Relaxed structures: Nb2CN

In Nb2CN, one C atom in 8 was replaced by Si or Cl. All runs used one cell of 32 atoms, in which the atoms and the lattice relaxed.

Nb2CN (P-6m2), relaxed in r2SCAN+SOC:
{"group": "P-6m2", "cell": {"a": 3.036, "c": 10.953}, "sites": [["C", "2g", 0, 0, 0.1271], ["N", "2g", 0, 0, 0.3778], ["Nb", "1c", "1/3", "2/3", 0], ["Nb", "1d", "1/3", "2/3", 0.5], ["Nb", "2i", "2/3", "1/3", 0.2451]]}

Nb2CN (P-6m2), relaxed in HSE06:
{"group": "P-6m2", "cell": {"a": 3.019, "c": 10.866}, "sites": [["C", "2g", 0, 0, 0.127], ["N", "2g", 0, 0, 0.3778], ["Nb", "1e", "2/3", "1/3", 0], ["Nb", "1f", "2/3", "1/3", 0.5], ["Nb", "2h", "1/3", "2/3", 0.2452]]}

Nb2CN (P-6m2), relaxed in HSE03:
{"group": "P-6m2", "cell": {"a": 3.021, "c": 10.871}, "sites": [["C", "2g", 0, 0, 0.1271], ["N", "2g", 0, 0, 0.3779], ["Nb", "1e", "2/3", "1/3", 0], ["Nb", "1f", "2/3", "1/3", 0.5], ["Nb", "2h", "1/3", "2/3", 0.2453]]}

Si substituting for C in Nb2CN (P-6m2), 1 in 8, relaxed in r2SCAN:
{"group": "P3m1", "cell": {"a": 6.138, "c": 11.059}, "sites": [["C", "1a", 0, 0, 0.1284], ["C", "3d", 0.0003, 0.5001, 0.8726], ["C", "3d", 0.0034, 0.5017, 0.1316], ["N", "1a", 0, 0, 0.3775], ["N", "1a", 0, 0, 0.6172], ["N", "3d", 0.0001, 0.5, 0.3777], ["N", "3d", 0.5022, 0.0043, 0.6184], ["Nb", "1b", "1/3", "2/3", 0.4965], ["Nb", "1b", "1/3", "2/3", 0.9995], ["Nb", "1c", "2/3", "1/3", 0.2498], ["Nb", "1c", "2/3", "1/3", 0.7556], ["Nb", "3d", 0.1656, 0.3313, 0.2455], ["Nb", "3d", 0.1768, 0.3537, 0.7466], ["Nb", "3d", 0.3322, 0.1661, 0.4985], ["Nb", "3d", 0.3535, 0.1768, 0.0088], ["Si", "1a", 0, 0, 0.8759]]}

Si substituting for C in Nb2CN (P-6m2), 1 in 8, relaxed in PBEsol:
{"group": "P3m1", "cell": {"a": 6.103, "c": 10.956}, "sites": [["C", "1a", 0, 0, 0.1277], ["C", "3d", 0.0002, 0.5001, 0.8728], ["C", "3d", 0.0036, 0.5018, 0.1319], ["N", "1a", 0, 0, 0.3776], ["N", "1a", 0, 0, 0.6177], ["N", "3d", 0.0002, 0.5001, 0.3778], ["N", "3d", 0.5026, 0.0052, 0.6181], ["Nb", "1b", "1/3", "2/3", 0.4966], ["Nb", "1b", "1/3", "2/3", 0.9992], ["Nb", "1c", "2/3", "1/3", 0.2505], ["Nb", "1c", "2/3", "1/3", 0.7551], ["Nb", "3d", 0.1658, 0.3316, 0.2465], ["Nb", "3d", 0.1768, 0.3537, 0.745], ["Nb", "3d", 0.3324, 0.1662, 0.4984], ["Nb", "3d", 0.3535, 0.1767, 0.0095], ["Si", "1a", 0, 0, 0.8757]]}

Si substituting for C in Nb2CN (P-6m2), 1 in 8, relaxed in r2SCAN+SOC:
{"group": "P3m1", "cell": {"a": 6.138, "c": 11.06}, "sites": [["C", "1a", 0, 0, 0.1285], ["C", "3d", 0.0003, 0.5001, 0.8726], ["C", "3d", 0.0034, 0.5017, 0.1316], ["N", "1a", 0, 0, 0.3775], ["N", "1a", 0, 0, 0.6172], ["N", "3d", 0.0001, 0.5001, 0.3777], ["N", "3d", 0.5022, 0.0043, 0.6184], ["Nb", "1b", "1/3", "2/3", 0.4965], ["Nb", "1b", "1/3", "2/3", 0.9995], ["Nb", "1c", "2/3", "1/3", 0.2498], ["Nb", "1c", "2/3", "1/3", 0.7554], ["Nb", "3d", 0.1657, 0.3314, 0.2456], ["Nb", "3d", 0.1769, 0.3538, 0.7465], ["Nb", "3d", 0.3322, 0.1661, 0.4985], ["Nb", "3d", 0.3535, 0.1767, 0.0089], ["Si", "1a", 0, 0, 0.8759]]}

Si substituting for C in Nb2CN (P-6m2), 1 in 8, relaxed in HSE06:
{"group": "P3m1", "cell": {"a": 6.104, "c": 10.971}, "sites": [["C", "1a", 0, 0, 0.128], ["C", "3d", 0.0002, 0.5001, 0.8727], ["C", "3d", 0.0032, 0.5016, 0.1317], ["N", "1a", 0, 0, 0.3775], ["N", "1a", 0, 0, 0.6174], ["N", "3d", 0.0002, 0.5001, 0.3776], ["N", "3d", 0.5021, 0.0043, 0.6184], ["Nb", "1b", "1/3", "2/3", 0.0001], ["Nb", "1b", "1/3", "2/3", 0.4965], ["Nb", "1c", "2/3", "1/3", 0.2499], ["Nb", "1c", "2/3", "1/3", 0.755], ["Nb", "3d", 0.1655, 0.3309, 0.2455], ["Nb", "3d", 0.177, 0.3541, 0.7467], ["Nb", "3d", 0.3321, 0.1661, 0.4985], ["Nb", "3d", 0.354, 0.177, 0.0087], ["Si", "1a", 0, 0, 0.8759]]}

Si substituting for C in Nb2CN (P-6m2), 1 in 8, relaxed in HSE03:
{"group": "P3m1", "cell": {"a": 6.108, "c": 10.975}, "sites": [["C", "1a", 0, 0, 0.128], ["C", "3d", 0.0002, 0.5001, 0.8727], ["C", "3d", 0.0032, 0.5016, 0.1317], ["N", "1a", 0, 0, 0.3776], ["N", "1a", 0, 0, 0.6173], ["N", "3d", 0.0001, 0.5001, 0.3777], ["N", "3d", 0.5022, 0.0044, 0.6183], ["Nb", "1b", "1/3", "2/3", 0.4965], ["Nb", "1b", "1/3", "2/3", 0.9999], ["Nb", "1c", "2/3", "1/3", 0.25], ["Nb", "1c", "2/3", "1/3", 0.7551], ["Nb", "3d", 0.1656, 0.3311, 0.2456], ["Nb", "3d", 0.1771, 0.3541, 0.7465], ["Nb", "3d", 0.3321, 0.1661, 0.4985], ["Nb", "3d", 0.3539, 0.1769, 0.0088], ["Si", "1a", 0, 0, 0.8758]]}

Cl substituting for C in Nb2CN (P-6m2), 1 in 8, relaxed in r2SCAN:
{"group": "P3m1", "cell": {"a": 6.092, "c": 11.173}, "sites": [["C", "1a", 0, 0, 0.1272], ["C", "3d", 0.0006, 0.5003, 0.8732], ["C", "3d", 0.0024, 0.5012, 0.1316], ["Cl", "1a", 0, 0, 0.8742], ["N", "1a", 0, 0, 0.3771], ["N", "1a", 0, 0, 0.6188], ["N", "3d", 0.5003, 0.0006, 0.3773], ["N", "3d", 0.5011, 0.0022, 0.6186], ["Nb", "1b", "1/3", "2/3", 0.4954], ["Nb", "1b", "1/3", "2/3", 0.9968], ["Nb", "1c", "2/3", "1/3", 0.2513], ["Nb", "1c", "2/3", "1/3", 0.756], ["Nb", "3d", 0.1655, 0.3309, 0.2472], ["Nb", "3d", 0.1765, 0.3529, 0.7425], ["Nb", "3d", 0.3318, 0.1659, 0.4976], ["Nb", "3d", 0.3542, 0.1771, 0.0132]]}

Cl substituting for C in Nb2CN (P-6m2), 1 in 8, relaxed in PBEsol:
{"group": "P3m1", "cell": {"a": 6.056, "c": 11.051}, "sites": [["C", "1a", 0, 0, 0.127], ["C", "3d", 0.0005, 0.5003, 0.8731], ["C", "3d", 0.0026, 0.5013, 0.1314], ["Cl", "1a", 0, 0, 0.8738], ["N", "1a", 0, 0, 0.3774], ["N", "1a", 0, 0, 0.6194], ["N", "3d", 0.5003, 0.0006, 0.3775], ["N", "3d", 0.5016, 0.0033, 0.6186], ["Nb", "1b", "1/3", "2/3", 0.4959], ["Nb", "1b", "1/3", "2/3", 0.998], ["Nb", "1c", "2/3", "1/3", 0.2512], ["Nb", "1c", "2/3", "1/3", 0.755], ["Nb", "3d", 0.1657, 0.3313, 0.248], ["Nb", "3d", 0.176, 0.352, 0.7423], ["Nb", "3d", 0.3321, 0.1661, 0.4977], ["Nb", "3d", 0.3523, 0.1761, 0.0124]]}

Cl substituting for C in Nb2CN (P-6m2), 1 in 8, relaxed in r2SCAN+SOC:
{"group": "P3m1", "cell": {"a": 6.091, "c": 11.17}, "sites": [["C", "1a", 0, 0, 0.1272], ["C", "3d", 0.0007, 0.5003, 0.8732], ["C", "3d", 0.0024, 0.5012, 0.1316], ["Cl", "1a", 0, 0, 0.8742], ["N", "1a", 0, 0, 0.377], ["N", "1a", 0, 0, 0.6188], ["N", "3d", 0.5003, 0.0006, 0.3772], ["N", "3d", 0.5011, 0.0022, 0.6186], ["Nb", "1b", "1/3", "2/3", 0.4953], ["Nb", "1b", "1/3", "2/3", 0.9969], ["Nb", "1c", "2/3", "1/3", 0.2513], ["Nb", "1c", "2/3", "1/3", 0.7561], ["Nb", "3d", 0.1654, 0.3309, 0.2471], ["Nb", "3d", 0.1765, 0.3529, 0.7425], ["Nb", "3d", 0.3318, 0.1659, 0.4976], ["Nb", "3d", 0.3542, 0.1771, 0.0132]]}

Cl substituting for C in Nb2CN (P-6m2), 1 in 8, relaxed in HSE06:
{"group": "P3m1", "cell": {"a": 6.054, "c": 11.084}, "sites": [["C", "1a", 0, 0, 0.127], ["C", "3d", 0.0006, 0.5003, 0.8735], ["C", "3d", 0.0024, 0.5012, 0.1315], ["Cl", "1a", 0, 0, 0.8743], ["N", "1a", 0, 0, 0.3769], ["N", "1a", 0, 0, 0.6188], ["N", "3d", 0.5003, 0.0005, 0.377], ["N", "3d", 0.501, 0.0021, 0.6187], ["Nb", "1b", "1/3", "2/3", 0.4953], ["Nb", "1b", "1/3", "2/3", 0.9973], ["Nb", "1c", "2/3", "1/3", 0.2514], ["Nb", "1c", "2/3", "1/3", 0.7558], ["Nb", "3d", 0.165, 0.3301, 0.2472], ["Nb", "3d", 0.1759, 0.3518, 0.7426], ["Nb", "3d", 0.3316, 0.1658, 0.4975], ["Nb", "3d", 0.3542, 0.1771, 0.0131]]}

Cl substituting for C in Nb2CN (P-6m2), 1 in 8, relaxed in HSE03:
{"group": "P3m1", "cell": {"a": 6.058, "c": 11.087}, "sites": [["C", "1a", 0, 0, 0.1271], ["C", "3d", 0.0006, 0.5003, 0.8733], ["C", "3d", 0.0024, 0.5012, 0.1315], ["Cl", "1a", 0, 0, 0.8742], ["N", "1a", 0, 0, 0.377], ["N", "1a", 0, 0, 0.6189], ["N", "3d", 0.5003, 0.0006, 0.3772], ["N", "3d", 0.5011, 0.0022, 0.6186], ["Nb", "1b", "1/3", "2/3", 0.4953], ["Nb", "1b", "1/3", "2/3", 0.9972], ["Nb", "1c", "2/3", "1/3", 0.2514], ["Nb", "1c", "2/3", "1/3", 0.7558], ["Nb", "3d", 0.1652, 0.3305, 0.2473], ["Nb", "3d", 0.1761, 0.3522, 0.7425], ["Nb", "3d", 0.3317, 0.1658, 0.4976], ["Nb", "3d", 0.354, 0.177, 0.013]]}
